Relaxed structures: ThPt2

Films of ThPt2 with (100) faces were cut to different thicknesses. Each has the bulk's composition, and bare surfaces. The in-plane lattice was held at the bulk's, and all atoms relaxed.

ThPt2 (I4/mmm), relaxed in r2SCAN (VASP):
{"group": "I4/mmm", "cell": {"a": 4.18, "c": 14.478}, "sites": [["Pt", "4c", 0, 0.5, 0], ["Pt", "4e", 0, 0, 0.3639], ["Th", "4e", 0, 0, 0.1563]]}

ThPt2 (I4/mmm), relaxed in PBEsol (VASP):
{"group": "I4/mmm", "cell": {"a": 4.141, "c": 14.339}, "sites": [["Pt", "4c", 0, 0.5, 0], ["Pt", "4e", 0, 0, 0.3642], ["Th", "4e", 0, 0, 0.1566]]}

The (100) surface of ThPt2 (I4/mmm), 4.1 Å film, relaxed in r2SCAN (VASP):
12
Lattice="14.4774 0 0 0 4.1802 0 0 0 15.0703" pbc="T T F"
Pt 0 0 6.329
Pt 2.213 2.09 6.389
Pt 12.265 2.09 6.389
Pt 7.239 0 6.839
Th 5.176 2.09 6.779
Th 9.301 2.09 6.779
Pt 0 2.09 8.231
Th 2.062 0 8.291
Th 12.415 0 8.291
Pt 5.026 0 8.681
Pt 9.451 0 8.681
Pt 7.239 2.09 8.742

The (100) surface of ThPt2 (I4/mmm), 4.1 Å film, relaxed in PBEsol (VASP):
12
Lattice="14.3389 0 0 0 4.1407 0 0 0 15.0703" pbc="T T F"
Pt 0 0 6.411
Pt 2.142 2.07 6.438
Pt 12.197 2.07 6.438
Th 5.095 2.07 6.731
Th 9.244 2.07 6.731
Pt 7.169 0 6.776
Th 2.074 0 8.339
Th 12.265 0 8.339
Pt 0 2.07 8.294
Pt 5.027 0 8.632
Pt 9.312 0 8.632
Pt 7.169 2.07 8.659

The (100) surface of ThPt2 (I4/mmm), 6.2 Å film, relaxed in r2SCAN (VASP):
18
Lattice="14.4774 0 0 0 4.1802 0 0 0 17.1406" pbc="T T F"
Pt 7.239 0 6.52
Pt 2.235 2.09 6.518
Th 5.052 2.09 6.517
Th 9.425 2.09 6.517
Pt 12.242 2.09 6.518
Pt 0 0 6.777
Th 2.296 0 8.57
Pt 5.293 0 8.57
Pt 9.184 0 8.57
Th 12.181 0 8.57
Pt 0 2.09 8.57
Pt 7.239 2.09 8.57
Pt 0 0 10.363
Pt 7.239 0 10.621
Pt 2.235 2.09 10.623
Th 5.052 2.09 10.624
Th 9.425 2.09 10.624
Pt 12.242 2.09 10.623

The (100) surface of ThPt2 (I4/mmm), 6.2 Å film, relaxed in PBEsol (VASP):
18
Lattice="14.3389 0 0 0 4.1407 0 0 0 17.1406" pbc="T T F"
Pt 7.169 0 6.549
Pt 2.154 2.07 6.541
Th 4.978 2.07 6.538
Th 9.361 2.07 6.538
Pt 12.185 2.07 6.541
Pt 0 0 6.752
Th 2.253 0 8.57
Pt 5.23 0 8.57
Pt 9.109 0 8.57
Th 12.086 0 8.57
Pt 0 2.07 8.57
Pt 7.169 2.07 8.57
Pt 0 0 10.389
Pt 7.169 0 10.592
Pt 2.154 2.07 10.599
Th 4.978 2.07 10.602
Th 9.361 2.07 10.602
Pt 12.185 2.07 10.599

The (100) surface of ThPt2 (I4/mmm), 8.3 Å film, relaxed in r2SCAN (VASP):
24
Lattice="14.4774 0 0 0 4.1802 0 0 0 19.2109" pbc="T T F"
Pt 7.239 0 6.545
Pt 2.219 2.09 6.483
Pt 12.258 2.09 6.483
Th 5.103 2.09 6.576
Th 9.375 2.09 6.576
Pt 0 0 6.67
Th 2.287 0 8.43
Th 12.191 0 8.43
Pt 0 2.09 8.511
Pt 5.278 0 8.578
Pt 9.199 0 8.578
Pt 7.239 2.09 8.681
Pt 0 0 10.53
Pt 1.961 2.09 10.633
Pt 12.517 2.09 10.633
Pt 7.239 0 10.7
Th 4.952 2.09 10.781
Th 9.525 2.09 10.781
Pt 7.239 2.09 12.541
Th 2.136 0 12.635
Th 12.341 0 12.635
Pt 5.02 0 12.728
Pt 9.458 0 12.728
Pt 0 2.09 12.666

The (100) surface of ThPt2 (I4/mmm), 8.3 Å film, relaxed in PBEsol (VASP):
24
Lattice="14.3389 0 0 0 4.1407 0 0 0 19.2109" pbc="T T F"
Pt 2.126 2.07 6.533
Pt 12.213 2.07 6.533
Pt 7.169 0 6.564
Th 5.019 2.07 6.591
Th 9.32 2.07 6.591
Pt 0 0 6.69
Th 2.258 0 8.466
Th 12.081 0 8.466
Pt 5.222 0 8.573
Pt 9.117 0 8.573
Pt 0 2.07 8.55
Pt 7.169 2.07 8.647
Pt 0 0 10.564
Pt 1.947 2.07 10.638
Pt 12.392 2.07 10.638
Pt 7.169 0 10.661
Th 4.911 2.07 10.745
Th 9.428 2.07 10.745
Pt 7.169 2.07 12.521
Th 2.151 0 12.62
Th 12.188 0 12.62
Pt 0 2.07 12.646
Pt 5.043 0 12.678
Pt 9.296 0 12.678
